Relaxed structures: Ga6TeSe5

One point defect at a time was put into Ga6TeSe5: Ga vacancy (site 5 of 6); Se vacancy (site 3 of 5). The perfect cell has 36 atoms. Its lattice was held, and the atoms relaxed.

Ga6TeSe5 (P3m1), relaxed in r2SCAN+D3(BJ):
{"group": "P3m1", "cell": {"a": 3.812, "c": 24.271}, "sites": [["Ga", "1a", 0, 0, 0.0547], ["Ga", "1a", 0, 0, 0.9545], ["Ga", "1b", "1/3", "2/3", 0.6102], ["Ga", "1b", "1/3", "2/3", 0.7099], ["Ga", "1c", "2/3", "1/3", 0.2823], ["Ga", "1c", "2/3", "1/3", 0.3825], ["Se", "1a", 0, 0, 0.2358], ["Se", "1a", 0, 0, 0.4289], ["Se", "1b", "1/3", "2/3", 0.1011], ["Se", "1b", "1/3", "2/3", 0.908], ["Se", "1c", "2/3", "1/3", 0.5636], ["Te", "1c", "2/3", "1/3", 0.7664]]}

Ga6TeSe5 (P3m1), relaxed in rVV10:
{"group": "P3m1", "cell": {"a": 3.907, "c": 24.114}, "sites": [["Ga", "1a", 0, 0, 0.0468], ["Ga", "1a", 0, 0, 0.9439], ["Ga", "1b", "1/3", "2/3", 0.2887], ["Ga", "1b", "1/3", "2/3", 0.3912], ["Ga", "1c", "2/3", "1/3", 0.6161], ["Ga", "1c", "2/3", "1/3", 0.7191], ["Se", "1a", 0, 0, 0.5685], ["Se", "1a", 0, 0, 0.7668], ["Se", "1b", "1/3", "2/3", 0.0947], ["Se", "1b", "1/3", "2/3", 0.8962], ["Se", "1c", "2/3", "1/3", 0.439], ["Te", "1c", "2/3", "1/3", 0.231]]}

A neutral Ga vacancy (site 5 of 6) in Ga6TeSe5 (P3m1), 36-atom cell, relaxed in r2SCAN+D3(BJ):
35
Lattice="5.7179 3.3012 0 5.7179 -3.3012 0 0 0 -24.2708" pbc="T T T"
Ga 3.814 -0.112 -23.297
Ga 7.629 -0.112 -23.297
Ga 5.722 3.194 -23.302
Se 1.909 0.991 -22.161
Se 5.722 0.994 -22.167
Se 9.535 0.991 -22.161
Te 5.699 -1.009 -18.559
Te 1.887 -1.008 -18.544
Te 9.514 -1.007 -18.543
Ga 3.797 -2.1 -17.166
Ga 7.603 -2.101 -17.169
Ga 5.7 1.187 -17.167
Ga 3.8 -2.09 -14.737
Ga 7.597 -2.09 -14.741
Ga 5.699 1.195 -14.739
Se 1.885 -0.99 -13.622
Se 5.699 -0.998 -13.597
Se 9.512 -0.991 -13.624
Se 3.847 0.413 -10.522
Se 7.625 0.414 -10.532
Se 5.734 -2.455 -9.586
Ga 2.008 -0.73 -9.516
Ga 9.458 -0.727 -9.515
Ga 5.734 -1.656 -7.243
Ga 3.859 1.916 -7.142
Ga 7.608 1.915 -7.143
Se 3.929 -0.368 -6.146
Se 7.538 -0.368 -6.145
Se 5.734 2.931 -5.856
Se 1.914 0.979 -2.6
Se 5.722 0.974 -2.589
Se 9.531 0.979 -2.6
Ga 3.814 -0.123 -1.463
Ga 7.63 -0.123 -1.463
Ga 5.722 3.181 -1.471

A neutral Ga vacancy (site 5 of 6) in Ga6TeSe5 (P3m1), 36-atom cell, relaxed in rVV10:
35
Lattice="5.8607 3.3837 0 5.8607 -3.3837 0 0 0 -24.1139" pbc="T T T"
Ga 3.911 -0.102 -23.119
Ga 7.823 -0.102 -23.119
Ga 5.867 3.288 -23.126
Se 1.959 1.029 -21.957
Se 5.867 1.033 -21.966
Se 9.775 1.029 -21.957
Te 1.936 -1.041 -18.51
Te 5.845 -1.045 -18.53
Te 9.755 -1.04 -18.51
Ga 3.895 -2.158 -17.106
Ga 7.795 -2.158 -17.108
Ga 5.845 1.207 -17.108
Ga 3.901 -2.152 -14.622
Ga 7.786 -2.152 -14.625
Ga 5.843 1.213 -14.626
Se 1.934 -1.025 -13.485
Se 5.844 -1.031 -13.452
Se 9.753 -1.026 -13.485
Se 3.949 0.406 -10.496
Se 7.796 0.406 -10.499
Se 5.872 -2.507 -9.559
Ga 2.047 -0.753 -9.474
Ga 9.696 -0.753 -9.473
Ga 5.872 -1.69 -7.137
Ga 3.947 1.961 -7.045
Ga 7.796 1.961 -7.046
Se 4.025 -0.377 -6.015
Se 7.718 -0.377 -6.014
Se 5.872 3.012 -5.734
Se 1.965 1.013 -2.655
Se 9.77 1.012 -2.656
Se 5.867 1.005 -2.64
Ga 3.91 -0.118 -1.494
Ga 7.825 -0.118 -1.494
Ga 5.867 3.27 -1.502

A neutral Se vacancy (site 3 of 5) in Ga6TeSe5 (P3m1), 36-atom cell, relaxed in r2SCAN+D3(BJ):
{"group": "P31m", "cell": {"a": 6.602, "c": 24.271}, "sites": [["Ga", "1a", 0, 0, 0.2875], ["Ga", "1a", 0, 0, 0.3872], ["Ga", "2b", "1/3", "2/3", 0.2865], ["Ga", "2b", "1/3", "2/3", 0.3864], ["Ga", "3c", 0, 0.2929, 0.0502], ["Ga", "3c", 0, 0.3203, 0.949], ["Ga", "3c", 0, 0.6669, 0.6174], ["Ga", "3c", 0, 0.6669, 0.7177], ["Se", "1a", 0, 0, 0.8965], ["Se", "2b", "1/3", "2/3", 0.0919], ["Se", "2b", "1/3", "2/3", 0.9057], ["Se", "3c", 0, 0.3334, 0.5709], ["Se", "3c", 0, 0.3338, 0.7644], ["Se", "3c", 0, 0.666, 0.4333], ["Te", "3c", 0, 0.6683, 0.2302]]}

A neutral Se vacancy (site 3 of 5) in Ga6TeSe5 (P3m1), 36-atom cell, relaxed in rVV10:
{"group": "P31m", "cell": {"a": 6.767, "c": 24.114}, "sites": [["Ga", "1a", 0, 0, 0.6112], ["Ga", "1a", 0, 0, 0.7136], ["Ga", "2b", "1/3", "2/3", 0.6123], ["Ga", "2b", "1/3", "2/3", 0.7151], ["Ga", "3c", 0, 0.333, 0.3839], ["Ga", "3c", 0, 0.3331, 0.2808], ["Ga", "3c", 0, 0.678, 0.0525], ["Ga", "3c", 0, 0.7063, 0.948], ["Se", "1a", 0, 0, 0.1059], ["Se", "2b", "1/3", "2/3", 0.0974], ["Se", "2b", "1/3", "2/3", 0.9049], ["Se", "3c", 0, 0.3344, 0.564], ["Se", "3c", 0, 0.666, 0.2329], ["Se", "3c", 0, 0.6665, 0.4317], ["Te", "3c", 0, 0.3312, 0.7724]]}
